Relaxed structures: In5Ga3Te8

In In5Ga3Te8, a fraction x of the Ga atoms was replaced by Al. Every composition used one cell of 16 atoms with 3 of these sites, and the atoms and the lattice relaxed.

In5Ga3Te8 (C2), relaxed in r2SCAN (VASP):
{"group": "C2", "cell": {"a": 12.023, "b": 7.054, "c": 12.069, "beta": 90.08}, "sites": [["Ga", "2a", 0, 0.5778, 0], ["Ga", "4c", 0.2465, 0.7523, 0.7563], ["In", "2a", 0, 0.1639, 0], ["In", "2b", 0, 0.3388, 0.5], ["In", "2b", 0, 0.8913, 0.5], ["In", "4c", 0.2495, 0.2523, 0.7496], ["Te", "4c", 0.0735, 0.9873, 0.7642], ["Te", "4c", 0.0783, 0.4828, 0.2536], ["Te", "4c", 0.2376, 0.5239, 0.579], ["Te", "4c", 0.2447, 0.0155, 0.074]]}

In5Ga3Te8 (C2), relaxed in LDA (GPAW):
{"group": "C2", "cell": {"a": 11.517, "b": 6.809, "c": 11.559, "beta": 90.01}, "sites": [["Ga", "2a", 0, 0.6025, 0], ["Ga", "4c", 0.2473, 0.7533, 0.7564], ["In", "2a", 0, 0.1796, 0], ["In", "2b", 0, 0.3164, 0.5], ["In", "2b", 0, 0.862, 0.5], ["In", "4c", 0.2488, 0.253, 0.7473], ["Te", "4c", 0.0648, 0.9875, 0.7633], ["Te", "4c", 0.0692, 0.4862, 0.253], ["Te", "4c", 0.2386, 0.5266, 0.5694], ["Te", "4c", 0.2453, 0.0132, 0.0663]]}

In5AlGa2Te8 (C2), unstable to distortion according to a learned potential, relaxed in PBEsol (VASP):
{"group": "C2", "cell": {"a": 11.681, "b": 6.882, "c": 11.7, "beta": 90.24}, "sites": [["Al", "2a", 0, 0.6373, 0], ["Ga", "4c", 0.25, 0.2616, 0.2438], ["In", "2a", 0, 0.0671, 0], ["In", "2b", 0, 0.3489, 0.5], ["In", "2b", 0, 0.8041, 0.5], ["In", "4c", 0.2493, 0.762, 0.2513], ["Te", "4c", 0.0662, 0.4946, 0.2283], ["Te", "4c", 0.0689, 0.9942, 0.7388], ["Te", "4c", 0.2318, 0.5241, 0.9347], ["Te", "4c", 0.2368, 0.0348, 0.4298]]}

In5AlGa2Te8 (C2), unstable to distortion according to a learned potential, relaxed in LDA (GPAW):
{"group": "C2", "cell": {"a": 11.529, "b": 6.787, "c": 11.562, "beta": 90.13}, "sites": [["Al", "2a", 0, 0.6305, 0], ["Ga", "4c", 0.2494, 0.2603, 0.2437], ["In", "2a", 0, 0.0594, 0], ["In", "2b", 0, 0.3667, 0.5], ["In", "2b", 0, 0.8173, 0.5], ["In", "4c", 0.2495, 0.7607, 0.2517], ["Te", "4c", 0.0651, 0.4944, 0.2294], ["Te", "4c", 0.0682, 0.9931, 0.7396], ["Te", "4c", 0.2331, 0.5215, 0.9353], ["Te", "4c", 0.2366, 0.0331, 0.4306]]}

In5Al2GaTe8 (C2), relaxed in PBEsol (VASP):
{"group": "C2", "cell": {"a": 11.735, "b": 6.891, "c": 11.756, "beta": 90.08}, "sites": [["Al", "4c", 0.2478, 0.2452, 0.2442], ["Ga", "2a", 0, 0.3817, 0], ["In", "2a", 0, 0.8109, 0], ["In", "2b", 0, 0.1645, 0.5], ["In", "2b", 0, 0.6991, 0.5], ["In", "4c", 0.2488, 0.7456, 0.2518], ["Te", "4c", 0.0671, 0.0127, 0.2387], ["Te", "4c", 0.0709, 0.5132, 0.7476], ["Te", "4c", 0.2412, 0.4716, 0.4287], ["Te", "4c", 0.2462, 0.9834, 0.9322]]}

In5Al3Te8 (C2), unstable to distortion according to a learned potential, relaxed in PBEsol (VASP):
{"group": "C2", "cell": {"a": 11.74, "b": 6.871, "c": 11.76, "beta": 90.19}, "sites": [["Al", "2a", 0, 0.6464, 0], ["Al", "4c", 0.2494, 0.2612, 0.2439], ["In", "2a", 0, 0.081, 0], ["In", "2b", 0, 0.3404, 0.5], ["In", "2b", 0, 0.7983, 0.5], ["In", "4c", 0.2496, 0.2609, 0.749], ["Te", "4c", 0.068, 0.495, 0.2305], ["Te", "4c", 0.07, 0.9915, 0.7393], ["Te", "4c", 0.2322, 0.5237, 0.933], ["Te", "4c", 0.2381, 0.0347, 0.4281]]}
